Crystal record: SrEuMg4Sb4 (P2/m)

SrEuMg4Sb4 was modelled from SrYbMg4Sb4 (P2/m; itself made from YbMg2Bi2 by substitution) by replacing Yb by Eu.

PBEsol: plane-wave DFT (our DFT code), gave the structure
PBEsol+U: plane-wave DFT (VASP; U = 6 eV on Eu f), relaxed for itself
PET-OMat-S: machine-learned potential, relaxed for itself

Computing times, on virtual CPUs of a shared Intel Xeon (Granite Rapids) server
Method | k-points | One run
PBEsol (our DFT code) | 3×5×3 | 76 s on 1 CPU
PBEsol+U (VASP) | 3×5×3 | not given
PET-OMat-S | n/a | under 1 s on 1 CPU
One run is the wall time to compute the 10-atom cell from scratch, at fixed geometry with those k-points, plus any analysis of its bands, orbitals and charges, which differs between methods.

PBEsol: Without U the 4f levels lie too near the Fermi level. PBEsol+U: The 4f electrons are frozen in the core as in Yb2+, so there are no 4f levels or moments; an open 4f shell can settle in one of several states. Bulk SrEuMg4Sb4 was computed with parallel spins. At its relaxed geometry under PBEsol, the lower of two antiparallel starts ends within 15 meV per magnetic atom, so the true order is left open.

Property | PBEsol | PBEsol+U | PET-OMat-S
Band gap (eV) | 0.00 | 0.57 | n/a
Formation energy (eV/atom) | −0.756 | n/a | −0.743
Spin moment per atom (μB) | 0.70 | 0.70 | n/a
Volume per atom (Å³) | 29.01 | 29.40 | 30.31
Bulk modulus (GPa) | 42 | n/a | 37
Harmonic-mean hole mass (m_e) | n/a | 0.20 | n/a

It has no band gap in PBEsol.

At 0 K, PBEsol finds no imaginary vibration at the zone centre.

data_SrEuMg4Sb4
_symmetry_space_group_name_H-M 'P2/m'
_symmetry_Int_Tables_number 10
_cell_length_a 7.63
_cell_length_b 4.694
_cell_length_c 8.099
_cell_angle_alpha 90
_cell_angle_beta 90.07
_cell_angle_gamma 90
loop_
_atom_site_label
_atom_site_fract_x
_atom_site_fract_y
_atom_site_fract_z
Mg1 0.3676 0 0.3326
Mg2 0.6284 0.5 0.1668
Sr1 0 0.5 0.5
Sb1 0.2525 0 0.6692
Sb2 0.2474 0.5 0.164
Eu1 0 0 0